Relaxed structures: InAuSb2

In InAuSb2, one In atom in 7 was replaced by Mg or Sn. All runs used one cell of 28 atoms, in which the atoms and the lattice relaxed.

Mg substituting for In in InAuSb2 (R3m), 1 in 7, relaxed in PBE (VASP):
{"group": "R3", "cell": {"a": 12.13, "c": 21.688}, "sites": [["Au", "3a", 0, 0, 0.4936], ["Au", "9b", 0.0466, 0.8072, 0.1619], ["Au", "9b", 0.1398, 0.429, 0.4963], ["In", "9b", 0.0511, 0.8117, 0.6657], ["In", "9b", 0.1375, 0.427, 0.9998], ["Mg", "3a", 0, 0, 0.0063], ["Sb", "3a", 0, 0, 0.14], ["Sb", "3a", 0, 0, 0.6183], ["Sb", "9b", 0.044, 0.8074, 0.287], ["Sb", "9b", 0.0442, 0.8088, 0.7992], ["Sb", "9b", 0.1428, 0.4282, 0.133], ["Sb", "9b", 0.1476, 0.4351, 0.621]]}

Sn substituting for In in InAuSb2 (R3m), 1 in 7, relaxed in PBE (VASP):
{"group": "R3", "cell": {"a": 11.897, "c": 22.667}, "sites": [["Au", "3a", 0, 0, 0.4995], ["Au", "9b", 0.0516, 0.811, 0.1646], ["Au", "9b", 0.1439, 0.4304, 0.4983], ["In", "9b", 0.0458, 0.8083, 0.6704], ["In", "9b", 0.1461, 0.4282, 0.0023], ["Sb", "3a", 0, 0, 0.1315], ["Sb", "3a", 0, 0, 0.6192], ["Sb", "9b", 0.0479, 0.8078, 0.7976], ["Sb", "9b", 0.0511, 0.8115, 0.2844], ["Sb", "9b", 0.1416, 0.4305, 0.1293], ["Sb", "9b", 0.1438, 0.4288, 0.6185], ["Sn", "3a", 0, 0, 0.0037]]}
